Trigonal Bi3Te2O from first principles

This crystal was built from Bi3Te2S (P-3m1) by replacing S by O.

How was it computed?
We optimised the atoms and lattice with plane-wave PBE+D3(BJ) in VASP, keeping the symmetry.

Computing times, on virtual CPUs of a shared server
Method | k-points | One run
PBE+D3(BJ) (VASP) | 9×9×2 | 2.7 min on 8 CPUs
One run is the wall time to compute the 12-atom cell from scratch, at fixed geometry with those k-points, plus any analysis of its bands, orbitals and charges, which differs between methods.

The density of states is a broadened average over interpolated bands, and can be 20% or more from the value at the Fermi level itself.

Where are the atoms?
data_Bi3Te2O
_symmetry_space_group_name_H-M 'P-3m1'
_symmetry_Int_Tables_number 164
_cell_length_a 4.082
_cell_length_b 4.082
_cell_length_c 23.013
_cell_angle_alpha 90
_cell_angle_beta 90
_cell_angle_gamma 120
loop_
_atom_site_label
_atom_site_fract_x
_atom_site_fract_y
_atom_site_fract_z
O1 0.3333 0.6667 0.056
Te1 0.6667 0.3333 0.1769
Te2 0 0 0.3516
Bi1 0 0 0.0683
Bi2 0.3333 0.6667 0.263
Bi3 0.6667 0.3333 0.4559

What does the calculation predict?
Method | Formation energy (eV/atom) | Volume per atom (Å³) | Density of states within 0.4 eV of E_F (states/eV per atom)
PBE+D3(BJ) | −0.337 | 27.67 | 0.33

It has no band gap in PBE+D3(BJ), and the states at the Fermi level are mainly Bi p and Te p.